Relaxed structures: TiTa

A uniaxial stress strained TiTa along [100]. Positive strain is tensile. The atoms and the rest of the lattice relaxed, so that the only stress is the imposed one.

TiTa (Cmmm), -2.4% uniaxial strain along [100], relaxed in PBE (VASP):
{"group": "Cmmm", "cell": {"a": 3.198, "b": 4.694, "c": 4.693}, "sites": [["Ta", "2a", 0, 0, 0], ["Ti", "2c", 0, 0.5, 0.5]]}

TiTa (Cmmm), -1.2% uniaxial strain along [100], relaxed in PBE (VASP):
{"group": "Cmmm", "cell": {"a": 3.237, "b": 4.669, "c": 4.667}, "sites": [["Ta", "2a", 0, 0, 0], ["Ti", "2c", 0, 0.5, 0.5]]}

TiTa (Cmmm), +1.2% uniaxial strain along [100], relaxed in PBE (VASP):
{"group": "Cmmm", "cell": {"a": 3.316, "b": 4.619, "c": 4.623}, "sites": [["Ta", "2a", 0, 0, 0], ["Ti", "2c", 0, 0.5, 0.5]]}

TiTa (Cmmm), +2.4% uniaxial strain along [100], relaxed in PBE (VASP):
{"group": "Cmmm", "cell": {"a": 3.355, "b": 4.597, "c": 4.598}, "sites": [["Ta", "2a", 0, 0, 0], ["Ti", "2c", 0, 0.5, 0.5]]}

TiTa (Cmmm), +2.4% uniaxial strain along [100], other dimensions held, relaxed in PBE (VASP):
{"group": "Cmmm", "cell": {"a": 3.355, "b": 4.643, "c": 4.645}, "sites": [["Ta", "2a", 0, 0, 0], ["Ti", "2c", 0, 0.5, 0.5]]}
